Relaxed structures: KScHf2O6

In KScHf2O6, every Hf atom was replaced by Ti or Zr. Each began in the structure of KScHf2O6, and the atoms and the lattice relaxed within its symmetry.

KScHf2O6 (Imm2), relaxed in PBEsol (our DFT code):
{"group": "Imm2", "cell": {"a": 5.823, "b": 7.831, "c": 5.527}, "sites": [["Hf", "4d", 0, 0.252, 0.5032], ["K", "2b", 0, 0.5, 0.9898], ["O", "2a", 0, 0, 0.6741], ["O", "2b", 0, 0.5, 0.4286], ["O", "8e", 0.2167, 0.1844, 0.2134], ["Sc", "2a", 0, 0, 0.0475]]}

KScHf2O6 (Imm2), relaxed in r2SCAN (our DFT code):
{"group": "Imm2", "cell": {"a": 5.842, "b": 7.861, "c": 5.542}, "sites": [["Hf", "4d", 0, 0.2525, 0.5031], ["K", "2b", 0, 0.5, 0.99], ["O", "2a", 0, 0, 0.6732], ["O", "2b", 0, 0.5, 0.4294], ["O", "8e", 0.2168, 0.185, 0.2135], ["Sc", "2a", 0, 0, 0.0474]]}

KScHf2O6 (Imm2), relaxed in r2SCAN-L (VASP):
{"group": "Imm2", "cell": {"a": 5.825, "b": 7.853, "c": 5.541}, "sites": [["Hf", "4d", 0, 0.2523, 0.5029], ["K", "2b", 0, 0.5, 0.9904], ["O", "2a", 0, 0, 0.6707], ["O", "2b", 0, 0.5, 0.4299], ["O", "8e", 0.2174, 0.1856, 0.2141], ["Sc", "2a", 0, 0, 0.0466]]}

KScTi2O6 (Imm2), unstable to distortion according to a learned potential, relaxed in PBEsol (our DFT code):
{"group": "Imm2", "cell": {"a": 5.5, "b": 7.477, "c": 5.34}, "sites": [["K", "2b", 0, 0.5, 0.996], ["O", "2a", 0, 0, 0.6477], ["O", "2b", 0, 0.5, 0.4435], ["O", "8e", 0.2228, 0.1951, 0.2161], ["Sc", "2a", 0, 0, 0.0388], ["Ti", "4d", 0, 0.2531, 0.5048]]}

KScTi2O6 (Imm2), unstable to distortion according to a learned potential, relaxed in r2SCAN (our DFT code):
{"group": "Imm2", "cell": {"a": 5.517, "b": 7.513, "c": 5.359}, "sites": [["K", "2b", 0, 0.5, 0.9962], ["O", "2a", 0, 0, 0.6468], ["O", "2b", 0, 0.5, 0.4436], ["O", "8e", 0.2232, 0.1956, 0.2158], ["Sc", "2a", 0, 0, 0.0386], ["Ti", "4d", 0, 0.2539, 0.5058]]}

KScTi2O6 (Imm2), unstable to distortion according to a learned potential, relaxed in r2SCAN-L (VASP):
{"group": "Imm2", "cell": {"a": 5.531, "b": 7.53, "c": 5.37}, "sites": [["K", "2b", 0, 0.5, 0.9961], ["O", "2a", 0, 0, 0.647], ["O", "2b", 0, 0.5, 0.4439], ["O", "8e", 0.2229, 0.1955, 0.2159], ["Sc", "2a", 0, 0, 0.0388], ["Ti", "4d", 0, 0.2535, 0.5053]]}

KScZr2O6 (Imm2), relaxed in PBEsol (our DFT code):
{"group": "Imm2", "cell": {"a": 5.862, "b": 7.866, "c": 5.548}, "sites": [["K", "2b", 0, 0.5, 0.9894], ["O", "2a", 0, 0, 0.6778], ["O", "2b", 0, 0.5, 0.428], ["O", "8e", 0.2159, 0.183, 0.2122], ["Sc", "2a", 0, 0, 0.0486], ["Zr", "4d", 0, 0.252, 0.5036]]}

KScZr2O6 (Imm2), relaxed in r2SCAN (our DFT code):
{"group": "Imm2", "cell": {"a": 5.89, "b": 7.906, "c": 5.568}, "sites": [["K", "2b", 0, 0.5, 0.9893], ["O", "2a", 0, 0, 0.6777], ["O", "2b", 0, 0.5, 0.4284], ["O", "8e", 0.2158, 0.1834, 0.2122], ["Sc", "2a", 0, 0, 0.0486], ["Zr", "4d", 0, 0.2526, 0.5036]]}

KScZr2O6 (Imm2), relaxed in r2SCAN-L (VASP):
{"group": "Imm2", "cell": {"a": 5.892, "b": 7.916, "c": 5.578}, "sites": [["K", "2b", 0, 0.5, 0.9896], ["O", "2a", 0, 0, 0.6772], ["O", "2b", 0, 0.5, 0.4283], ["O", "8e", 0.216, 0.1834, 0.2123], ["Sc", "2a", 0, 0, 0.0484], ["Zr", "4d", 0, 0.2523, 0.5037]]}

KScTi2O6 (Imm2), held on the lattice of KScHf2O6, relaxed in HSE06 (our DFT code):
{"group": "Imm2", "cell": {"a": 5.85, "b": 7.869, "c": 5.535}, "sites": [["K", "2b", 0, 0.5, 0.0012], ["O", "2a", 0, 0, 0.6668], ["O", "2b", 0, 0.5, 0.4426], ["O", "8e", 0.2301, 0.1922, 0.1999], ["Sc", "2a", 0, 0, 0.0396], ["Ti", "4d", 0, 0.2672, 0.5251]]}

KScTi2O6 (Imm2), held on the lattice of KScHf2O6, relaxed in PBEsol (our DFT code):
{"group": "Imm2", "cell": {"a": 5.823, "b": 7.831, "c": 5.527}, "sites": [["K", "2b", 0, 0.5, 0.9998], ["O", "2a", 0, 0, 0.6624], ["O", "2b", 0, 0.5, 0.4443], ["O", "8e", 0.2269, 0.1926, 0.2026], ["Sc", "2a", 0, 0, 0.0414], ["Ti", "4d", 0, 0.2633, 0.5208]]}

KScTi2O6 (Imm2), held on the lattice of KScHf2O6, relaxed in r2SCAN (our DFT code):
{"group": "Imm2", "cell": {"a": 5.842, "b": 7.861, "c": 5.543}, "sites": [["K", "2b", 0, 0.5, 0], ["O", "2a", 0, 0, 0.6626], ["O", "2b", 0, 0.5, 0.4437], ["O", "8e", 0.2278, 0.1928, 0.2022], ["Sc", "2a", 0, 0, 0.0408], ["Ti", "4d", 0, 0.2643, 0.522]]}

KScTi2O6 (Imm2), held on the lattice of KScHf2O6, relaxed in r2SCAN-L (VASP):
{"group": "Imm2", "cell": {"a": 5.825, "b": 7.853, "c": 5.541}, "sites": [["K", "2b", 0, 0.5, 0.9993], ["O", "2a", 0, 0, 0.6593], ["O", "2b", 0, 0.5, 0.4448], ["O", "8e", 0.2259, 0.1933, 0.2043], ["Sc", "2a", 0, 0, 0.0418], ["Ti", "4d", 0, 0.2621, 0.5189]]}
